Relaxed structures: ScVB2

Films of ScVB2 with (010) faces were cut to different thicknesses. Each has the bulk's composition, and bare surfaces. Indices refer to the conventional cell of the ordered crystal (P21/m). The in-plane lattice was held at the bulk's, and all atoms relaxed.

The (010) surface of ScVB2 (P21/m), 4.6 Å film, relaxed in PBEsol (Quantum ESPRESSO):
12
Lattice="6.1103 0.003 0 -0.318 4.5977 0 0 0 16.0512" pbc="T T F"
Sc 1.073 0.409 6.168
B 0.018 2.609 6.605
B 2.952 4.359 6.562
V 3.99 1.79 6.688
B 2.77 0.544 8.026
B 5.784 1.794 8.026
V 1.78 2.883 8.026
Sc 4.763 4.035 8.026
V 3.99 1.79 9.364
B 0.018 2.609 9.446
B 2.952 4.359 9.489
Sc 1.073 0.409 9.883

The (010) surface of ScVB2 (P21/m), 6.1 Å film, relaxed in PBEsol (Quantum ESPRESSO):
16
Lattice="6.1103 0.003 0 -0.318 4.5977 0 0 0 17.5768" pbc="T T F"
Sc 1.072 0.515 6.21
B 0.024 2.717 6.615
B 2.98 4.338 6.566
V 4.059 1.797 6.681
V 1.81 2.881 7.947
B 2.86 0.517 8.027
B 5.78 1.854 8.03
Sc 4.749 4.042 8.029
Sc 1.044 0.559 9.547
B 0.012 2.747 9.547
B 2.932 4.084 9.55
V 3.982 1.72 9.63
V 1.733 2.803 10.896
B 2.812 0.262 11.011
B 5.768 1.884 10.961
Sc 4.72 4.085 11.367

The (010) surface of ScVB2 (P21/m), 7.6 Å film, relaxed in PBEsol (Quantum ESPRESSO):
20
Lattice="6.1103 0.003 0 -0.318 4.5977 0 0 0 19.1024" pbc="T T F"
Sc 1.069 0.47 6.185
B 0.02 2.669 6.621
B 2.946 4.303 6.566
V 4.02 1.789 6.685
V 1.787 2.874 7.939
B 2.846 0.507 8.025
B 5.77 1.817 8.032
Sc 4.738 4.018 8.015
Sc 1.065 0.553 9.551
V 3.985 1.719 9.551
B 0.013 2.665 9.551
B 2.881 4.161 9.551
B 2.846 0.507 11.077
B 5.77 1.817 11.07
Sc 4.738 4.018 11.087
V 1.787 2.874 11.163
V 4.02 1.789 12.418
B 0.02 2.669 12.482
B 2.946 4.303 12.537
Sc 1.069 0.47 12.917

The (010) surface of ScVB2 (P21/m), 9.2 Å film, relaxed in PBEsol (Quantum ESPRESSO):
24
Lattice="6.1103 0.003 0 -0.318 4.5977 0 0 0 20.6279" pbc="T T F"
Sc 1.096 0.48 6.171
B 0.017 2.666 6.613
B 2.969 4.304 6.565
V 4.033 1.818 6.693
V 1.799 2.895 7.933
B 2.874 0.516 8.021
Sc 4.765 4.057 8.02
B 5.766 1.866 8.051
Sc 1.084 0.595 9.542
V 4.003 1.74 9.547
B 2.904 4.148 9.545
B 0.019 2.728 9.557
B 2.888 0.453 11.083
B 5.774 1.873 11.071
V 1.789 2.861 11.081
Sc 4.708 4.005 11.086
Sc 1.027 0.544 12.608
B 0.026 2.734 12.577
B 2.918 4.085 12.607
V 3.993 1.706 12.694
V 1.759 2.783 13.934
B 5.775 1.935 14.015
B 2.823 0.297 14.063
Sc 4.696 4.121 14.457
